Relaxed structures: GeSi2N4

A uniaxial stress strained GeSi2N4 along [001]. Positive strain is tensile. Indices refer to the conventional cell of the ordered crystal (Pm). On the hexagonal axes of the simpler crystal in which Si and Ge aren't told apart, [001] is of the type <11-20>. The atoms and the rest of the lattice relaxed, so that the only stress is the imposed one.

GeSi2N4 (Pm), -1.6% uniaxial strain along [001], relaxed in PBEsol (VASP):
{"group": "Pm", "cell": {"a": 7.642, "b": 2.973, "c": 7.772, "beta": 119.22}, "sites": [["Ge", "1a", 0.4067, 0, 0.1759], ["Ge", "1b", 0.167, 0.5, 0.7625], ["N", "1a", 0.0151, 0, 0.6939], ["N", "1a", 0.3013, 0, 0.3427], ["N", "1a", 0.6755, 0, 0.971], ["N", "1a", 0.6767, 0, 0.3375], ["N", "1b", 0.3284, 0.5, 0.0276], ["N", "1b", 0.341, 0.5, 0.6664], ["N", "1b", 0.6943, 0.5, 0.6645], ["N", "1b", 0.9724, 0.5, 0.299], ["Si", "1a", 0.7586, 0, 0.5882], ["Si", "1a", 0.8305, 0, 0.2307], ["Si", "1b", 0.2347, 0.5, 0.412], ["Si", "1b", 0.5978, 0.5, 0.8279]]}

GeSi2N4 (Pm), -0.8% uniaxial strain along [001], relaxed in PBEsol (VASP):
{"group": "Pm", "cell": {"a": 7.704, "b": 2.97, "c": 7.765, "beta": 119.5}, "sites": [["Ge", "1a", 0.4082, 0, 0.1767], ["Ge", "1b", 0.1681, 0.5, 0.7618], ["N", "1a", 0.0162, 0, 0.6952], ["N", "1a", 0.298, 0, 0.3389], ["N", "1a", 0.674, 0, 0.971], ["N", "1a", 0.6774, 0, 0.339], ["N", "1b", 0.3319, 0.5, 0.0275], ["N", "1b", 0.3404, 0.5, 0.6649], ["N", "1b", 0.6953, 0.5, 0.6663], ["N", "1b", 0.9714, 0.5, 0.2996], ["Si", "1a", 0.7608, 0, 0.5908], ["Si", "1a", 0.8294, 0, 0.2316], ["Si", "1b", 0.2324, 0.5, 0.4092], ["Si", "1b", 0.5966, 0.5, 0.8274]]}

GeSi2N4 (Pm), +0.8% uniaxial strain along [001], relaxed in PBEsol (VASP):
{"group": "Pm", "cell": {"a": 7.751, "b": 2.964, "c": 7.781, "beta": 119.47}, "sites": [["Ge", "1a", 0.2324, 0, 0.4108], ["Ge", "1b", 0.4095, 0.5, 0.17], ["N", "1a", 0.3207, 0, 0.0181], ["N", "1a", 0.337, 0, 0.6786], ["N", "1a", 0.7003, 0, 0.6712], ["N", "1a", 0.9602, 0, 0.2922], ["N", "1b", 0.0278, 0.5, 0.6975], ["N", "1b", 0.31, 0.5, 0.3377], ["N", "1b", 0.6692, 0.5, 0.9698], ["N", "1b", 0.677, 0.5, 0.3392], ["Si", "1a", 0.1694, 0, 0.7651], ["Si", "1a", 0.5945, 0, 0.8276], ["Si", "1b", 0.768, 0.5, 0.5943], ["Si", "1b", 0.824, 0.5, 0.2279]]}

GeSi2N4 (Pm), +1.6% uniaxial strain along [001], relaxed in PBEsol (VASP):
{"group": "Pm", "cell": {"a": 7.744, "b": 2.961, "c": 7.776, "beta": 118.89}, "sites": [["Ge", "1a", 0.2327, 0, 0.412], ["Ge", "1b", 0.411, 0.5, 0.1709], ["N", "1a", 0.3206, 0, 0.019], ["N", "1a", 0.3364, 0, 0.6793], ["N", "1a", 0.6991, 0, 0.6699], ["N", "1a", 0.9607, 0, 0.2894], ["N", "1b", 0.0273, 0.5, 0.6986], ["N", "1b", 0.3124, 0.5, 0.3403], ["N", "1b", 0.6681, 0.5, 0.969], ["N", "1b", 0.6777, 0.5, 0.3385], ["Si", "1a", 0.169, 0, 0.7672], ["Si", "1a", 0.593, 0, 0.8268], ["Si", "1b", 0.7676, 0.5, 0.5933], ["Si", "1b", 0.8243, 0.5, 0.2258]]}

GeSi2N4 (Pm), +1.6% uniaxial strain along [001], other dimensions held, relaxed in PBEsol (VASP):
{"group": "Pm", "cell": {"a": 7.789, "b": 2.967, "c": 7.818, "beta": 119.26}, "sites": [["Ge", "1a", 0.2315, 0, 0.4111], ["Ge", "1b", 0.4101, 0.5, 0.1712], ["N", "1a", 0.3216, 0, 0.0188], ["N", "1a", 0.3368, 0, 0.6787], ["N", "1a", 0.7002, 0, 0.6705], ["N", "1a", 0.9597, 0, 0.2911], ["N", "1b", 0.0283, 0.5, 0.6984], ["N", "1b", 0.3095, 0.5, 0.3379], ["N", "1b", 0.6688, 0.5, 0.9691], ["N", "1b", 0.6772, 0.5, 0.339], ["Si", "1a", 0.1703, 0, 0.7666], ["Si", "1a", 0.5939, 0, 0.8266], ["Si", "1b", 0.7688, 0.5, 0.594], ["Si", "1b", 0.8232, 0.5, 0.2267]]}
